Relaxed structures: Zn2V2O7

In Zn2V2O7 at 3 GPa, every V atom was replaced by P or As. Each began in the structure of Zn2V2O7, and the atoms and the lattice relaxed at 3 GPa within its symmetry.

Zn2P2O7 (C2/m), at 3 GPa, relaxed in PBE (VASP):
{"group": "C2/m", "cell": {"a": 6.596, "b": 8.326, "c": 4.528, "beta": 104.58}, "sites": [["O", "2a", 0, 0, 0], ["O", "4i", 0.1182, 0.5, 0.7861], ["O", "8j", 0.2233, 0.1531, 0.7226], ["P", "4i", 0.216, 0, 0.9073], ["Zn", "4h", 0, 0.3088, 0.5]]}

Zn2As2O7 (C2/m), at 3 GPa, relaxed in PBE (VASP):
{"group": "C2/m", "cell": {"a": 6.641, "b": 8.556, "c": 4.836, "beta": 103.55}, "sites": [["As", "4i", 0.2358, 0, 0.9026], ["O", "2a", 0, 0, 0], ["O", "4i", 0.0917, 0.5, 0.772], ["O", "8j", 0.2351, 0.1679, 0.7123], ["Zn", "4h", 0, 0.3059, 0.5]]}
